Relaxed structures: V2W

One point defect at a time was put into V2W: V vacancy; W vacancy; V-on-W antisite. The perfect cell has 24 atoms. Its lattice was held, and the atoms relaxed.

V2W (Fd-3m), relaxed in r2SCAN (our DFT code):
{"group": "Fd-3m", "origin": 2, "cell": {"a": 6.96}, "sites": [["V", "16d", 0, 0, 0.5], ["W", "8a", 0.125, 0.125, 0.125]]}

V2W (Fd-3m), relaxed in TPSS (VASP):
{"group": "Fd-3m", "origin": 2, "cell": {"a": 6.943}, "sites": [["V", "16d", 0, 0, 0.5], ["W", "8a", 0.125, 0.125, 0.125]]}

V2W (Fd-3m), relaxed in MS0 (VASP):
{"group": "Fd-3m", "origin": 2, "cell": {"a": 6.954}, "sites": [["V", "16d", 0, 0, 0.5], ["W", "8a", 0.125, 0.125, 0.125]]}

A neutral V vacancy in V2W (Fd-3m), 24-atom cell, relaxed in r2SCAN (our DFT code):
{"group": "R-3m", "cell": {"a": 9.843, "c": 12.056}, "sites": [["V", "9e", 0, 0.5, 0], ["V", "18g", 0, 0.2514, 0.5], ["V", "18h", 0.0821, 0.1643, 0.1482], ["W", "6c", 0, 0, 0.3668], ["W", "18h", 0.017, 0.5085, 0.3782]]}

A neutral V vacancy in V2W (Fd-3m), 24-atom cell, relaxed in PBEsol (our DFT code):
{"group": "R-3m", "cell": {"a": 9.787, "c": 11.987}, "sites": [["V", "9e", 0, 0.5, 0], ["V", "18g", 0, 0.2514, 0.5], ["V", "18h", 0.0821, 0.1642, 0.1479], ["W", "6c", 0, 0, 0.3669], ["W", "18h", 0.017, 0.5085, 0.3782]]}

A neutral V vacancy in V2W (Fd-3m), 24-atom cell, relaxed in MS0 (VASP):
{"group": "R-3m", "cell": {"a": 9.834, "c": 12.044}, "sites": [["V", "9e", 0, 0.5, 0], ["V", "18g", 0, 0.2513, 0.5], ["V", "18h", 0.0823, 0.1646, 0.1475], ["W", "6c", 0, 0, 0.3654], ["W", "18h", 0.0182, 0.5091, 0.3785]]}

A neutral W vacancy in V2W (Fd-3m), 24-atom cell, relaxed in r2SCAN (our DFT code):
{"group": "P-43m", "cell": {"a": 6.96}, "sites": [["V", "4e", 0.372, 0.372, 0.628], ["V", "12i", 0.1204, 0.1204, 0.6302], ["W", "3c", 0, 0.5, 0.5], ["W", "4e", 0.2572, 0.2572, 0.2572]]}

A neutral W vacancy in V2W (Fd-3m), 24-atom cell, relaxed in PBEsol (our DFT code):
{"group": "P-43m", "cell": {"a": 6.921}, "sites": [["V", "4e", 0.3723, 0.3723, 0.6277], ["V", "12i", 0.1206, 0.1206, 0.6299], ["W", "3c", 0, 0.5, 0.5], ["W", "4e", 0.2569, 0.2569, 0.2569]]}

A neutral W vacancy in V2W (Fd-3m), 24-atom cell, relaxed in MS0 (VASP):
{"group": "P-43m", "cell": {"a": 6.954}, "sites": [["V", "4e", 0.3728, 0.3728, 0.6272], ["V", "12i", 0.1218, 0.1218, 0.629], ["W", "3c", 0, 0.5, 0.5], ["W", "4e", 0.2571, 0.2571, 0.2571]]}

A neutral V-on-W antisite in V2W (Fd-3m), 24-atom cell, relaxed in r2SCAN (our DFT code):
{"group": "P-43m", "cell": {"a": 6.96}, "sites": [["V", "1a", 0, 0, 0], ["V", "4e", 0.3747, 0.3747, 0.6253], ["V", "12i", 0.1242, 0.1242, 0.6261], ["W", "3c", 0, 0.5, 0.5], ["W", "4e", 0.2498, 0.2498, 0.2498]]}

A neutral V-on-W antisite in V2W (Fd-3m), 24-atom cell, relaxed in PBEsol (our DFT code):
{"group": "P-43m", "cell": {"a": 6.921}, "sites": [["V", "1a", 0, 0, 0], ["V", "4e", 0.3747, 0.3747, 0.6253], ["V", "12i", 0.1242, 0.1242, 0.6262], ["W", "3c", 0, 0.5, 0.5], ["W", "4e", 0.2498, 0.2498, 0.2498]]}

A neutral V-on-W antisite in V2W (Fd-3m), 24-atom cell, relaxed in TPSS (VASP):
{"group": "P-43m", "cell": {"a": 6.943}, "sites": [["V", "1a", 0, 0, 0], ["V", "4e", 0.3747, 0.3747, 0.6253], ["V", "12i", 0.1243, 0.1243, 0.6261], ["W", "3c", 0, 0.5, 0.5], ["W", "4e", 0.2499, 0.2499, 0.2499]]}

A neutral V-on-W antisite in V2W (Fd-3m), 24-atom cell, relaxed in MS0 (VASP):
{"group": "P-43m", "cell": {"a": 6.954}, "sites": [["V", "1a", 0, 0, 0], ["V", "4e", 0.3747, 0.3747, 0.6253], ["V", "12i", 0.1243, 0.1243, 0.6261], ["W", "3c", 0, 0.5, 0.5], ["W", "4e", 0.2497, 0.2497, 0.2497]]}
